Relaxed structures from a DFT study of In on Si's site in Si (Fd-3m)

They can include metastable forms and reference structures, such as a clean host or a free molecule. Learned potentials proposed many of the starting structures, and made any amorphous part.

A periodic cell (InSi53, charge -1), relaxed in r2SCAN:
54
Lattice="8.1665 -8.1665 0 8.1665 0 8.1665 0 -8.1665 8.1665" pbc="T T T"
Si 4.764 -3.403 2.027
Si 7.419 -6.057 2.103
Si 2.111 -0.745 2.102
Si 8.866 -10.214 3.41
Si 6.118 -7.467 3.41
Si 3.404 -4.762 3.409
Si 7.489 -8.843 4.744
Si 10.207 -6.126 4.747
Si 4.763 -6.138 4.761
Si 2.028 -3.402 4.761
Si 7.501 -3.402 4.761
Si 4.765 -0.664 4.761
Si 8.868 -12.919 6.115
Si 6.129 -10.204 6.124
Si 11.573 -10.211 6.127
Si 3.414 -7.466 6.115
Si 8.847 -7.485 6.121
Si 6.122 -4.761 6.126
Si 2.119 -6.049 7.408
Si 7.413 -0.752 7.41
Si 7.487 -11.577 7.48
Si 4.756 -8.846 7.48
Si 10.208 -8.845 7.48
Si 7.487 -6.124 7.481
Si 12.939 -6.124 7.48
Si 4.765 -3.402 7.498
Si 10.209 -3.392 7.48
In 8.85 -15.649 8.835
Si 11.577 -12.922 8.83
Si 8.845 -10.21 8.847
Si 14.285 -10.213 8.83
Si 6.123 -7.488 8.847
Si 11.573 -7.484 8.847
Si 8.849 -4.759 8.847
Si 6.111 -12.917 8.865
Si 3.417 -10.221 8.866
Si 10.205 -11.579 10.2
Si 7.485 -8.848 10.206
Si 12.943 -8.841 10.199
Si 4.755 -6.128 10.199
Si 10.21 -6.122 10.204
Si 7.49 -3.389 10.199
Si 11.578 -15.669 11.578
Si 8.83 -12.922 11.579
Si 14.296 -12.932 11.562
Si 6.123 -10.209 11.577
Si 11.566 -10.203 11.562
Si 8.848 -7.485 11.572
Si 12.932 -11.567 12.92
Si 10.209 -8.846 12.934
Si 7.487 -6.124 12.933
Si 14.281 -15.67 14.282
Si 11.567 -12.931 14.29
Si 8.828 -10.219 14.281

A periodic cell (InSi53, charge +1), relaxed in r2SCAN:
54
Lattice="8.1665 -8.1665 0 8.1665 0 8.1665 0 -8.1665 8.1665" pbc="T T T"
Si 4.764 -3.403 2.05
Si 7.403 -6.043 2.199
Si 2.126 -0.761 2.199
Si 8.829 -10.229 3.417
Si 6.102 -7.503 3.418
Si 3.393 -4.773 3.383
Si 7.484 -8.85 4.782
Si 4.758 -6.123 4.764
Si 10.212 -6.12 4.784
Si 2.044 -3.41 4.765
Si 7.485 -3.393 4.766
Si 4.771 -0.681 4.765
Si 8.86 -12.92 6.096
Si 6.121 -10.212 6.133
Si 11.572 -10.211 6.115
Si 3.413 -7.47 6.095
Si 8.847 -7.485 6.123
Si 6.122 -4.761 6.114
Si 2.139 -6.031 7.412
Si 7.393 -0.77 7.418
Si 7.507 -11.57 7.482
Si 4.764 -8.825 7.48
Si 10.211 -8.849 7.479
Si 7.484 -6.121 7.48
Si 12.932 -6.143 7.482
Si 4.765 -3.403 7.494
Si 10.191 -3.399 7.483
In 8.85 -15.648 8.777
Si 6.138 -12.942 8.81
Si 11.588 -12.911 8.831
Si 3.392 -10.193 8.81
Si 8.855 -10.206 8.842
Si 14.272 -10.225 8.831
Si 6.128 -7.478 8.842
Si 11.568 -7.494 8.841
Si 8.84 -4.763 8.841
Si 10.216 -11.566 10.2
Si 12.929 -8.852 10.2
Si 7.493 -8.84 10.194
Si 4.768 -6.117 10.199
Si 10.202 -6.131 10.192
Si 7.48 -3.403 10.199
Si 6.133 -10.199 11.549
Si 11.594 -15.632 11.585
Si 8.867 -12.907 11.585
Si 14.293 -12.93 11.568
Si 11.569 -10.206 11.568
Si 8.848 -7.485 11.559
Si 12.932 -11.567 12.932
Si 10.205 -8.84 12.929
Si 7.492 -6.129 12.929
Si 14.281 -15.665 14.261
Si 11.576 -12.924 14.298
Si 8.836 -10.217 14.262

A periodic cell (InSi53, charge +1, atomic moments summing to 1 μB), relaxed in r2SCAN:
54
Lattice="8.1665 -8.1665 0 8.1665 0 8.1665 0 -8.1665 8.1665" pbc="T T T"
Si 4.764 -3.402 2.05
Si 7.359 -6.014 2.165
Si 2.154 -0.804 2.165
Si 8.825 -10.231 3.413
Si 6.102 -7.508 3.412
Si 3.397 -4.769 3.397
Si 7.489 -8.845 4.763
Si 4.765 -6.124 4.758
Si 10.206 -6.127 4.763
Si 2.044 -3.405 4.761
Si 7.481 -3.399 4.762
Si 4.765 -0.684 4.76
Si 8.853 -12.913 6.11
Si 6.125 -10.207 6.122
Si 11.565 -10.203 6.121
Si 3.422 -7.476 6.109
Si 8.847 -7.486 6.12
Si 6.128 -4.768 6.12
Si 2.18 -5.989 7.395
Si 7.339 -0.822 7.395
Si 7.498 -11.559 7.48
Si 4.775 -8.834 7.479
Si 10.206 -8.843 7.477
Si 7.49 -6.125 7.477
Si 12.918 -6.132 7.483
Si 4.764 -3.402 7.474
Si 10.202 -3.412 7.484
In 8.86 -15.641 8.792
Si 6.105 -12.907 8.819
Si 3.427 -10.225 8.819
Si 8.85 -10.2 8.844
Si 6.134 -7.482 8.844
Si 11.561 -7.488 8.845
Si 8.845 -4.771 8.845
Si 11.602 -12.897 8.856
Si 14.256 -10.243 8.862
Si 10.214 -11.552 10.198
Si 7.493 -8.84 10.2
Si 12.914 -8.85 10.201
Si 4.78 -6.119 10.198
Si 10.205 -6.128 10.202
Si 7.483 -3.418 10.201
Si 11.589 -15.629 11.572
Si 8.871 -12.91 11.573
Si 14.294 -12.934 11.581
Si 6.134 -10.198 11.561
Si 11.566 -10.205 11.581
Si 8.848 -7.485 11.568
Si 12.931 -11.568 12.93
Si 10.208 -8.832 12.933
Si 7.498 -6.128 12.933
Si 14.278 -15.645 14.275
Si 11.569 -12.929 14.286
Si 8.858 -10.218 14.276

A periodic cell (InSi53, atomic moments summing to 0.5 μB), relaxed in r2SCAN:
54
Lattice="8.1665 -8.1665 0 8.1665 0 8.1665 0 -8.1665 8.1665" pbc="T T T"
Si 4.763 -3.403 2.037
Si 7.399 -6.038 2.169
Si 2.13 -0.764 2.169
Si 8.841 -10.227 3.419
Si 6.105 -7.492 3.419
Si 3.399 -4.767 3.398
Si 7.487 -8.847 4.765
Si 4.761 -6.129 4.761
Si 10.21 -6.122 4.769
Si 2.037 -3.405 4.762
Si 7.49 -3.398 4.761
Si 4.768 -0.676 4.76
Si 8.863 -12.916 6.103
Si 6.123 -10.21 6.127
Si 11.573 -10.211 6.119
Si 3.418 -7.469 6.103
Si 8.847 -7.485 6.125
Si 6.121 -4.76 6.119
Si 2.143 -6.025 7.398
Si 7.386 -0.776 7.398
Si 7.497 -11.572 7.479
Si 4.762 -8.835 7.478
Si 10.211 -8.849 7.478
Si 7.485 -6.121 7.479
Si 12.934 -6.135 7.479
Si 4.764 -3.402 7.491
Si 10.198 -3.397 7.48
In 8.848 -15.651 8.809
Si 6.122 -12.927 8.834
Si 11.588 -12.912 8.835
Si 3.408 -10.209 8.834
Si 8.85 -10.207 8.845
Si 14.275 -10.224 8.833
Si 6.126 -7.482 8.845
Si 11.569 -7.488 8.845
Si 8.845 -4.763 8.845
Si 10.212 -11.57 10.199
Si 7.489 -8.844 10.199
Si 12.934 -8.848 10.197
Si 4.764 -6.121 10.199
Si 10.206 -6.126 10.2
Si 7.485 -3.398 10.197
Si 11.591 -15.643 11.587
Si 8.856 -12.909 11.587
Si 14.296 -12.931 11.567
Si 6.128 -10.205 11.562
Si 11.567 -10.203 11.567
Si 8.847 -7.486 11.567
Si 12.931 -11.568 12.923
Si 10.207 -8.842 12.932
Si 7.491 -6.127 12.931
Si 14.276 -15.666 14.266
Si 11.573 -12.925 14.295
Si 8.833 -10.222 14.267

A periodic cell (InSi127, atomic moments summing to 0.5 μB), relaxed in r2SCAN:
128
Lattice="10.8887 -10.8887 0 10.8887 0 10.8887 0 -10.8887 10.8887" pbc="T T T"
Si 7.482 -6.121 2.044
Si 4.768 -3.406 2.044
Si 10.125 -8.763 2.162
Si 2.127 -0.762 2.162
Si 11.571 -12.954 3.429
Si 8.822 -10.207 3.43
Si 6.123 -7.489 3.4
Si 3.4 -4.765 3.399
Si 10.209 -11.568 4.772
Si 7.471 -8.849 4.78
Si 12.931 -8.846 4.773
Si 4.761 -6.128 4.762
Si 10.21 -6.108 4.781
Si 2.04 -3.418 4.78
Si 7.488 -3.4 4.762
Si 4.78 -0.678 4.781
Si 11.573 -15.651 6.125
Si 8.847 -12.93 6.13
Si 14.293 -12.932 6.125
Si 6.126 -10.204 6.125
Si 11.569 -10.208 6.13
Si 3.4 -7.489 6.12
Si 8.845 -7.484 6.124
Si 6.124 -4.764 6.118
Si 10.21 -14.295 7.486
Si 7.483 -11.567 7.486
Si 12.933 -11.57 7.488
Si 4.777 -8.848 7.471
Si 10.207 -8.844 7.488
Si 15.657 -8.847 7.486
Si 2.041 -6.112 7.471
Si 7.485 -6.124 7.489
Si 12.93 -6.12 7.487
Si 4.765 -3.404 7.489
Si 10.209 -3.415 7.47
Si 7.473 -0.68 7.47
Si 11.585 -18.351 8.818
Si 8.85 -15.654 8.85
Si 14.291 -15.653 8.847
Si 6.123 -12.927 8.85
Si 11.569 -12.931 8.846
Si 17.013 -12.93 8.847
Si 3.427 -10.192 8.817
Si 8.847 -10.208 8.846
Si 14.293 -10.207 8.846
Si 6.124 -7.486 8.847
Si 11.571 -7.484 8.846
Si 8.847 -4.764 8.847
Si 2.138 -8.751 10.122
Si 10.112 -0.775 10.122
Si 10.219 -17.017 10.208
Si 7.486 -14.292 10.209
Si 12.932 -14.289 10.208
Si 4.761 -11.558 10.207
Si 10.208 -11.569 10.208
Si 15.651 -11.569 10.208
Si 18.379 -8.858 10.208
Si 7.488 -8.846 10.208
Si 12.931 -8.846 10.208
Si 4.778 -6.11 10.212
Si 10.208 -6.126 10.208
Si 15.654 -6.123 10.209
Si 7.471 -3.417 10.211
Si 12.92 -3.397 10.208
In 11.57 -21.096 11.541
Si 8.842 -18.369 11.565
Si 14.319 -18.347 11.557
Si 6.125 -15.652 11.566
Si 11.573 -15.652 11.569
Si 17.013 -15.652 11.56
Si 19.708 -12.957 11.556
Si 3.409 -12.935 11.565
Si 8.847 -12.931 11.569
Si 14.294 -12.933 11.571
Si 6.126 -10.205 11.569
Si 11.569 -10.208 11.569
Si 17.013 -10.211 11.569
Si 8.845 -7.483 11.571
Si 14.293 -7.485 11.569
Si 11.566 -4.764 11.569
Si 12.932 -17.015 12.927
Si 10.211 -14.29 12.927
Si 15.658 -14.295 12.93
Si 7.487 -11.566 12.927
Si 12.931 -11.57 12.93
Si 18.377 -11.569 12.926
Si 4.763 -8.846 12.927
Si 10.208 -8.846 12.93
Si 15.652 -8.849 12.927
Si 7.483 -6.12 12.93
Si 12.928 -6.125 12.927
Si 10.208 -3.399 12.926
Si 14.318 -21.097 14.319
Si 17.013 -18.374 14.29
Si 11.569 -18.349 14.319
Si 8.85 -15.651 14.288
Si 14.292 -15.654 14.29
Si 19.737 -15.65 14.29
Si 6.127 -12.927 14.288
Si 11.571 -12.932 14.291
Si 17.016 -12.929 14.29
Si 8.845 -10.206 14.291
Si 14.294 -10.21 14.291
Si 11.568 -7.483 14.291
Si 10.211 -11.566 15.647
Si 12.928 -8.849 15.647
Si 15.653 -17.013 15.654
Si 12.931 -14.293 15.654
Si 18.376 -14.29 15.654
Si 15.656 -11.569 15.655
Si 7.484 -8.846 15.654
Si 10.209 -6.121 15.655
Si 17.013 -21.099 17.013
Si 14.293 -18.373 17.019
Si 19.737 -18.375 17.015
Si 11.567 -15.653 17.013
Si 17.014 -15.651 17.014
Si 8.85 -12.928 17.007
Si 14.291 -12.929 17.015
Si 11.57 -10.208 17.012
Si 18.376 -17.013 18.377
Si 15.653 -14.29 18.377
Si 12.928 -11.566 18.378
Si 10.211 -8.85 18.378
Si 19.711 -21.114 19.704
Si 17.017 -18.377 19.739
Si 14.289 -15.649 19.739
Si 11.553 -12.954 19.705

A periodic cell (InSi127, charge -1), relaxed in r2SCAN:
128
Lattice="10.8887 -10.8887 0 10.8887 0 10.8887 0 -10.8887 10.8887" pbc="T T T"
Si 7.472 -6.111 2.03
Si 4.777 -3.416 2.03
Si 10.123 -8.762 2.126
Si 2.126 -0.765 2.126
Si 11.584 -12.95 3.422
Si 8.826 -10.192 3.423
Si 6.131 -7.481 3.406
Si 3.407 -4.757 3.406
Si 10.211 -11.566 4.755
Si 7.472 -8.856 4.778
Si 12.928 -8.849 4.754
Si 4.763 -6.125 4.763
Si 10.217 -6.111 4.778
Si 2.033 -3.416 4.777
Si 7.486 -3.402 4.763
Si 4.778 -0.671 4.778
Si 11.565 -15.65 6.123
Si 8.851 -12.926 6.121
Si 14.295 -12.934 6.119
Si 6.126 -10.213 6.123
Si 11.57 -10.207 6.122
Si 3.407 -7.481 6.132
Si 8.843 -7.481 6.119
Si 6.125 -4.764 6.124
Si 10.207 -14.289 7.488
Si 7.489 -11.571 7.488
Si 12.933 -11.572 7.48
Si 4.78 -8.859 7.47
Si 10.205 -8.844 7.48
Si 15.65 -8.845 7.488
Si 2.029 -6.109 7.471
Si 7.486 -6.125 7.487
Si 12.932 -6.127 7.487
Si 4.763 -3.402 7.487
Si 10.22 -3.418 7.47
Si 7.471 -0.668 7.47
Si 11.584 -18.353 8.826
Si 8.851 -15.655 8.85
Si 14.295 -15.659 8.842
Si 6.122 -12.927 8.85
Si 11.574 -12.93 8.847
Si 17.02 -12.933 8.842
Si 3.424 -10.193 8.826
Si 8.847 -10.203 8.847
Si 14.291 -10.212 8.847
Si 6.118 -7.482 8.842
Si 11.565 -7.486 8.847
Si 8.843 -4.757 8.842
Si 2.125 -8.764 10.123
Si 10.125 -0.764 10.123
Si 10.211 -17.02 10.211
Si 7.487 -14.29 10.207
Si 12.933 -14.298 10.205
Si 4.757 -11.566 10.21
Si 10.207 -11.57 10.207
Si 15.659 -11.572 10.204
Si 18.383 -8.85 10.211
Si 7.48 -8.844 10.205
Si 12.932 -8.845 10.206
Si 4.78 -6.108 10.218
Si 10.205 -6.119 10.204
Si 15.651 -6.126 10.206
Si 7.47 -3.418 10.217
Si 12.927 -3.395 10.211
In 11.569 -21.097 11.569
Si 8.827 -18.354 11.583
Si 14.312 -18.353 11.55
Si 6.124 -15.652 11.566
Si 11.569 -15.653 11.569
Si 17.014 -15.651 11.575
Si 19.715 -12.951 11.55
Si 3.423 -12.949 11.583
Si 8.847 -12.93 11.573
Si 14.29 -12.928 11.564
Si 6.124 -10.208 11.569
Si 11.569 -10.208 11.568
Si 17.014 -10.207 11.569
Si 8.848 -7.487 11.564
Si 14.291 -7.486 11.572
Si 11.569 -4.763 11.569
Si 12.928 -17.022 12.926
Si 10.204 -14.297 12.934
Si 15.649 -14.288 12.931
Si 7.48 -11.573 12.934
Si 12.931 -11.57 12.931
Si 18.383 -11.566 12.925
Si 4.755 -8.849 12.926
Si 10.207 -8.846 12.931
Si 15.658 -8.843 12.934
Si 7.489 -6.127 12.931
Si 12.934 -6.119 12.933
Si 10.211 -3.393 12.925
Si 14.312 -21.112 14.311
Si 11.553 -18.353 14.311
Si 17.011 -18.379 14.286
Si 8.842 -15.658 14.294
Si 14.287 -15.654 14.287
Si 19.741 -15.649 14.286
Si 6.118 -12.934 14.294
Si 11.564 -12.929 14.29
Si 17.017 -12.925 14.286
Si 8.848 -10.212 14.29
Si 14.29 -10.203 14.29
Si 11.574 -7.487 14.29
Si 15.651 -17.015 15.649
Si 12.931 -14.288 15.65
Si 18.376 -14.29 15.649
Si 15.65 -11.57 15.649
Si 10.208 -6.127 15.65
Si 10.203 -11.574 15.659
Si 7.489 -8.846 15.65
Si 12.934 -8.843 15.659
Si 17.012 -21.092 17.012
Si 14.287 -18.378 17.009
Si 19.741 -18.379 17.016
Si 11.574 -15.653 17.012
Si 17.013 -15.653 17.011
Si 8.842 -12.935 17.021
Si 14.287 -12.925 17.016
Si 11.569 -10.208 17.012
Si 18.376 -17.015 18.374
Si 15.651 -14.29 18.374
Si 12.926 -11.565 18.382
Si 10.213 -8.851 18.382
Si 19.715 -21.112 19.714
Si 17.017 -18.378 19.739
Si 14.288 -15.649 19.739
Si 11.554 -12.951 19.714

A periodic cell (InSi53, net moment 1 μB), relaxed in HSE06:
54
Lattice="8.1665 -8.1665 0 8.1665 0 8.1665 0 -8.1665 8.1665" pbc="T T T"
Si 4.764 -3.402 2.041
Si 7.405 -6.045 2.173
Si 2.123 -0.758 2.173
Si 8.836 -10.229 3.422
Si 6.102 -7.497 3.422
Si 3.398 -4.769 3.399
Si 7.487 -8.845 4.77
Si 4.762 -6.128 4.76
Si 10.21 -6.123 4.771
Si 2.038 -3.404 4.76
Si 7.49 -3.399 4.761
Si 4.766 -0.676 4.76
Si 8.862 -12.918 6.102
Si 6.123 -10.21 6.13
Si 11.573 -10.213 6.122
Si 3.416 -7.47 6.102
Si 8.848 -7.485 6.13
Si 6.12 -4.759 6.122
Si 2.137 -6.032 7.4
Si 7.394 -0.768 7.403
Si 7.502 -11.569 7.477
Si 4.765 -8.831 7.477
Si 10.213 -8.85 7.477
Si 7.484 -6.12 7.477
Si 12.932 -6.138 7.477
Si 4.764 -3.402 7.492
Si 10.195 -3.4 7.477
In 8.85 -15.65 8.791
Si 6.126 -12.931 8.828
Si 11.586 -12.914 8.833
Si 3.403 -10.205 8.828
Si 8.851 -10.205 8.847
Si 14.276 -10.223 8.833
Si 6.129 -7.481 8.847
Si 11.567 -7.489 8.846
Si 8.844 -4.765 8.846
Si 10.214 -11.568 10.195
Si 7.49 -8.843 10.199
Si 12.931 -8.85 10.194
Si 4.765 -6.119 10.195
Si 10.206 -6.126 10.198
Si 7.483 -3.4 10.195
Si 11.593 -15.64 11.589
Si 8.86 -12.908 11.589
Si 14.295 -12.931 11.568
Si 6.13 -10.203 11.564
Si 11.568 -10.205 11.569
Si 8.847 -7.485 11.567
Si 12.932 -11.567 12.924
Si 10.206 -8.842 12.927
Si 7.49 -6.127 12.928
Si 14.278 -15.666 14.267
Si 11.573 -12.925 14.297
Si 8.833 -10.22 14.268

A periodic cell (InSi53, charge -1), relaxed in HSE06:
54
Lattice="8.1665 -8.1665 0 8.1665 0 8.1665 0 -8.1665 8.1665" pbc="T T T"
Si 4.764 -3.401 2.034
Si 7.407 -6.045 2.112
Si 2.123 -0.758 2.113
Si 8.861 -10.218 3.416
Si 6.114 -7.472 3.414
Si 3.404 -4.763 3.412
Si 7.491 -8.841 4.749
Si 10.206 -6.126 4.748
Si 4.765 -6.135 4.76
Si 2.032 -3.401 4.759
Si 7.495 -3.402 4.76
Si 4.765 -0.671 4.759
Si 8.864 -12.912 6.11
Si 6.128 -10.205 6.121
Si 11.574 -10.213 6.125
Si 3.42 -7.47 6.111
Si 8.849 -7.485 6.126
Si 6.119 -4.759 6.126
Si 2.126 -6.041 7.396
Si 7.404 -0.761 7.397
Si 7.486 -11.573 7.479
Si 4.761 -8.847 7.48
Si 10.211 -8.849 7.479
Si 7.484 -6.122 7.478
Si 12.936 -6.123 7.48
Si 4.764 -3.401 7.495
Si 10.209 -3.396 7.479
In 8.849 -15.65 8.839
Si 11.581 -12.919 8.833
Si 8.847 -10.21 8.848
Si 14.282 -10.217 8.833
Si 6.124 -7.485 8.848
Si 11.57 -7.483 8.847
Si 8.849 -4.763 8.847
Si 6.105 -12.91 8.863
Si 3.423 -10.226 8.862
Si 10.207 -11.576 10.2
Si 7.485 -8.848 10.204
Si 12.939 -8.842 10.198
Si 4.756 -6.126 10.201
Si 10.211 -6.122 10.206
Si 7.491 -3.393 10.199
Si 11.583 -15.666 11.584
Si 8.833 -12.916 11.583
Si 14.296 -12.932 11.564
Si 6.125 -10.209 11.577
Si 11.568 -10.203 11.564
Si 8.846 -7.485 11.572
Si 12.932 -11.568 12.919
Si 10.208 -8.845 12.931
Si 7.487 -6.124 12.932
Si 14.274 -15.667 14.276
Si 11.567 -12.932 14.289
Si 8.832 -10.225 14.276

A periodic cell (InSi53, charge +1), relaxed in HSE06:
54
Lattice="8.1665 -8.1665 0 8.1665 0 8.1665 0 -8.1665 8.1665" pbc="T T T"
Si 4.764 -3.402 2.057
Si 7.39 -6.03 2.227
Si 2.139 -0.773 2.226
Si 8.817 -10.238 3.425
Si 6.093 -7.515 3.425
Si 3.393 -4.774 3.384
Si 7.485 -8.848 4.789
Si 4.761 -6.117 4.761
Si 10.211 -6.12 4.791
Si 2.049 -3.408 4.761
Si 7.477 -3.396 4.764
Si 4.769 -0.689 4.763
Si 8.858 -12.914 6.09
Si 6.117 -10.214 6.131
Si 11.572 -10.213 6.115
Si 3.42 -7.473 6.088
Si 8.848 -7.486 6.133
Si 6.119 -4.759 6.116
Si 2.153 -6.018 7.399
Si 7.378 -0.783 7.403
Si 7.51 -11.563 7.477
Si 10.215 -8.853 7.478
Si 4.771 -8.822 7.477
Si 7.482 -6.118 7.477
Si 12.927 -6.148 7.478
Si 4.764 -3.401 7.488
Si 10.185 -3.404 7.479
In 8.849 -15.649 8.774
Si 6.138 -12.942 8.799
Si 11.595 -12.905 8.835
Si 3.392 -10.193 8.798
Si 8.855 -10.203 8.844
Si 14.267 -10.232 8.836
Si 6.131 -7.476 8.844
Si 11.563 -7.493 8.844
Si 8.84 -4.768 8.843
Si 10.22 -11.56 10.196
Si 12.922 -8.855 10.195
Si 7.494 -8.839 10.193
Si 4.774 -6.114 10.197
Si 10.201 -6.13 10.194
Si 7.478 -3.409 10.196
Si 6.136 -10.198 11.549
Si 11.603 -15.622 11.593
Si 8.878 -12.898 11.592
Si 14.293 -12.929 11.571
Si 11.569 -10.206 11.572
Si 8.847 -7.486 11.56
Si 12.931 -11.568 12.929
Si 10.205 -8.839 12.925
Si 7.493 -6.128 12.925
Si 14.276 -15.663 14.252
Si 11.578 -12.922 14.299
Si 8.838 -10.222 14.253

A periodic cell (InSi53, net moment 1 μB), relaxed in DD-RSH-CAM:
54
Lattice="8.1665 -8.1665 0 8.1665 0 8.1665 0 -8.1665 8.1665" pbc="T T T"
Si 4.763 -3.403 2.037
Si 7.399 -6.038 2.169
Si 2.13 -0.764 2.169
Si 8.841 -10.227 3.419
Si 6.105 -7.492 3.419
Si 3.399 -4.767 3.398
Si 7.487 -8.847 4.765
Si 4.761 -6.129 4.761
Si 10.21 -6.122 4.769
Si 2.037 -3.405 4.762
Si 7.49 -3.398 4.761
Si 4.768 -0.676 4.76
Si 8.863 -12.916 6.103
Si 6.123 -10.21 6.127
Si 11.573 -10.211 6.119
Si 3.418 -7.469 6.103
Si 8.847 -7.485 6.125
Si 6.121 -4.76 6.119
Si 2.143 -6.025 7.398
Si 7.386 -0.776 7.398
Si 7.497 -11.572 7.479
Si 4.762 -8.835 7.478
Si 10.211 -8.849 7.478
Si 7.485 -6.121 7.479
Si 12.934 -6.135 7.479
Si 4.764 -3.402 7.491
Si 10.198 -3.397 7.48
In 8.848 -15.651 8.809
Si 6.122 -12.927 8.834
Si 11.588 -12.912 8.835
Si 3.408 -10.209 8.834
Si 8.85 -10.207 8.845
Si 14.275 -10.224 8.833
Si 6.126 -7.482 8.845
Si 11.569 -7.488 8.845
Si 8.845 -4.763 8.845
Si 10.212 -11.57 10.199
Si 7.489 -8.844 10.199
Si 12.934 -8.848 10.197
Si 4.764 -6.121 10.199
Si 10.206 -6.126 10.2
Si 7.485 -3.398 10.197
Si 11.591 -15.643 11.587
Si 8.856 -12.909 11.587
Si 14.296 -12.931 11.567
Si 6.128 -10.205 11.562
Si 11.567 -10.203 11.567
Si 8.847 -7.486 11.567
Si 12.931 -11.568 12.923
Si 10.207 -8.842 12.932
Si 7.491 -6.127 12.931
Si 14.276 -15.666 14.266
Si 11.573 -12.925 14.295
Si 8.833 -10.222 14.267

A periodic cell (InSi53, charge -1), relaxed in DD-RSH-CAM:
54
Lattice="8.1665 -8.1665 0 8.1665 0 8.1665 0 -8.1665 8.1665" pbc="T T T"
Si 4.764 -3.402 2.035
Si 7.401 -6.039 2.118
Si 2.129 -0.764 2.119
Si 8.86 -10.219 3.417
Si 6.112 -7.473 3.416
Si 3.404 -4.763 3.413
Si 7.491 -8.841 4.749
Si 10.206 -6.126 4.749
Si 4.765 -6.134 4.76
Si 2.033 -3.401 4.759
Si 7.495 -3.402 4.76
Si 4.765 -0.672 4.759
Si 8.863 -12.911 6.109
Si 6.128 -10.205 6.12
Si 11.574 -10.213 6.126
Si 3.422 -7.471 6.11
Si 8.849 -7.485 6.127
Si 6.119 -4.759 6.127
Si 2.133 -6.034 7.39
Si 7.398 -0.767 7.391
Si 7.486 -11.572 7.479
Si 4.762 -8.847 7.479
Si 10.211 -8.849 7.479
Si 7.484 -6.122 7.478
Si 12.936 -6.123 7.479
Si 4.764 -3.401 7.494
Si 10.209 -3.397 7.479
In 8.849 -15.65 8.839
Si 11.583 -12.917 8.834
Si 8.847 -10.209 8.848
Si 14.28 -10.219 8.834
Si 6.124 -7.486 8.848
Si 11.57 -7.483 8.847
Si 8.849 -4.763 8.847
Si 6.103 -12.908 8.862
Si 3.425 -10.228 8.861
Si 10.207 -11.576 10.2
Si 7.485 -8.848 10.204
Si 12.939 -8.842 10.198
Si 4.756 -6.126 10.2
Si 10.211 -6.122 10.206
Si 7.491 -3.393 10.198
Si 11.584 -15.665 11.586
Si 8.834 -12.915 11.585
Si 14.296 -12.932 11.564
Si 6.125 -10.208 11.577
Si 11.568 -10.203 11.565
Si 8.846 -7.485 11.572
Si 12.932 -11.568 12.919
Si 10.209 -8.845 12.931
Si 7.487 -6.124 12.931
Si 14.272 -15.666 14.275
Si 11.568 -12.931 14.288
Si 8.832 -10.226 14.275

A periodic cell (InSi53, charge +1), relaxed in DD-RSH-CAM:
54
Lattice="8.1665 -8.1665 0 8.1665 0 8.1665 0 -8.1665 8.1665" pbc="T T T"
Si 4.764 -3.402 2.056
Si 7.384 -6.024 2.228
Si 2.145 -0.78 2.228
Si 8.818 -10.238 3.425
Si 6.092 -7.515 3.426
Si 3.393 -4.773 3.383
Si 7.485 -8.848 4.789
Si 4.761 -6.117 4.761
Si 10.212 -6.12 4.791
Si 2.049 -3.408 4.761
Si 7.477 -3.395 4.764
Si 4.769 -0.689 4.763
Si 8.858 -12.913 6.089
Si 6.118 -10.214 6.131
Si 11.572 -10.213 6.114
Si 3.421 -7.473 6.088
Si 8.848 -7.486 6.132
Si 6.119 -4.759 6.116
Si 2.157 -6.014 7.395
Si 7.374 -0.787 7.399
Si 7.51 -11.564 7.478
Si 10.214 -8.852 7.478
Si 4.771 -8.822 7.477
Si 7.482 -6.118 7.477
Si 12.928 -6.147 7.479
Si 4.764 -3.401 7.488
Si 10.186 -3.404 7.479
In 8.849 -15.649 8.782
Si 6.135 -12.939 8.8
Si 11.596 -12.904 8.836
Si 3.395 -10.196 8.799
Si 8.855 -10.203 8.844
Si 14.266 -10.233 8.837
Si 6.131 -7.476 8.843
Si 11.563 -7.492 8.843
Si 8.84 -4.768 8.843
Si 10.219 -11.56 10.196
Si 12.922 -8.855 10.196
Si 7.493 -8.839 10.193
Si 4.774 -6.114 10.197
Si 10.202 -6.13 10.194
Si 7.479 -3.409 10.196
Si 6.135 -10.198 11.548
Si 11.603 -15.623 11.594
Si 8.877 -12.897 11.593
Si 14.293 -12.929 11.571
Si 11.57 -10.206 11.572
Si 8.847 -7.486 11.56
Si 12.931 -11.568 12.929
Si 10.205 -8.839 12.925
Si 7.492 -6.128 12.926
Si 14.275 -15.663 14.251
Si 11.578 -12.922 14.299
Si 8.837 -10.223 14.253
